Relaxed structures: CuSiSO2

Hydrostatic pressure was applied to CuSiSO2. The atoms and the lattice relaxed at each pressure.

CuSiSO2 (Pmc21), at 1 GPa, spin-polarized, relaxed in r2SCAN+D3(BJ) (doubtful: two programs disagree under rVV10):
{"group": "Pmc2_1", "cell": {"a": 2.906, "b": 5.947, "c": 7.91}, "sites": [["Cu", "2a", 0, 0.0896, 0.5192], ["O", "2a", 0, 0.4525, 0.7368], ["O", "2b", 0.5, 0.2867, 0.4376], ["S", "2b", 0.5, 0.1865, 0.0462], ["Si", "2b", 0.5, 0.4158, 0.2602]]}

CuSiSO2 (Pmc21), at 1 GPa, spin-polarized, relaxed in rVV10 (doubtful: two programs disagree under rVV10):
{"group": "Pmc2_1", "cell": {"a": 2.955, "b": 6.092, "c": 7.955}, "sites": [["Cu", "2a", 0, 0.0825, 0.5178], ["O", "2a", 0, 0.46, 0.7394], ["O", "2b", 0.5, 0.2807, 0.4392], ["S", "2b", 0.5, 0.1915, 0.0415], ["Si", "2b", 0.5, 0.411, 0.262]]}

CuSiSO2 (Pmc21), at 1 GPa, spin-polarized, relaxed in HSE06+D3(BJ) (doubtful):
{"group": "Pmc2_1", "cell": {"a": 2.962, "b": 5.924, "c": 7.633}, "sites": [["Cu", "2a", 0, 0.0847, 0.518], ["O", "2a", 0, 0.4624, 0.7397], ["O", "2b", 0.5, 0.2798, 0.4432], ["S", "2b", 0.5, 0.1899, 0.0389], ["Si", "2b", 0.5, 0.4122, 0.2601]]}

CuSiSO2 (Pmc21), at 2 GPa, spin-polarized, relaxed in r2SCAN+D3(BJ) (doubtful: two programs disagree under rVV10):
{"group": "Pmc2_1", "cell": {"a": 2.904, "b": 5.884, "c": 7.827}, "sites": [["Cu", "2a", 0, 0.0936, 0.522], ["O", "2a", 0, 0.4458, 0.7348], ["O", "2b", 0.5, 0.2921, 0.4385], ["S", "2b", 0.5, 0.1851, 0.0458], ["Si", "2b", 0.5, 0.421, 0.2589]]}

CuSiSO2 (Pmc21), at 2 GPa, spin-polarized, relaxed in rVV10 (doubtful: two programs disagree under rVV10):
{"group": "Pmc2_1", "cell": {"a": 2.953, "b": 6.023, "c": 7.864}, "sites": [["Cu", "2a", 0, 0.087, 0.5207], ["O", "2a", 0, 0.4532, 0.7372], ["O", "2b", 0.5, 0.2867, 0.4405], ["S", "2b", 0.5, 0.1896, 0.0412], ["Si", "2b", 0.5, 0.4164, 0.2605]]}

CuSiSO2 (Pmc21), at 2 GPa, spin-polarized, relaxed in HSE06+D3(BJ) (doubtful):
{"group": "Pmc2_1", "cell": {"a": 2.965, "b": 5.884, "c": 7.503}, "sites": [["Cu", "2a", 0, 0.0886, 0.5206], ["O", "2a", 0, 0.4582, 0.7378], ["O", "2b", 0.5, 0.2849, 0.4456], ["S", "2b", 0.5, 0.1877, 0.0374], ["Si", "2b", 0.5, 0.4165, 0.2586]]}

CuSiSO2 (Pmc21), at 4 GPa, spin-polarized, relaxed in r2SCAN+D3(BJ) (doubtful: two programs disagree under rVV10):
{"group": "Pmc2_1", "cell": {"a": 2.902, "b": 5.814, "c": 7.662}, "sites": [["Cu", "2a", 0, 0.0977, 0.5259], ["O", "2a", 0, 0.4382, 0.7327], ["O", "2b", 0.5, 0.2982, 0.4406], ["S", "2b", 0.5, 0.1834, 0.0439], ["Si", "2b", 0.5, 0.4273, 0.2569]]}

CuSiSO2 (Pmc21), at 4 GPa, spin-polarized, relaxed in HSE06+D3(BJ) (doubtful):
{"group": "Pmc2_1", "cell": {"a": 2.972, "b": 5.84, "c": 7.261}, "sites": [["Cu", "2a", 0, 0.0932, 0.5245], ["O", "2a", 0, 0.4544, 0.7357], ["O", "2b", 0.5, 0.2914, 0.4501], ["S", "2b", 0.5, 0.1837, 0.0336], ["Si", "2b", 0.5, 0.422, 0.256]]}
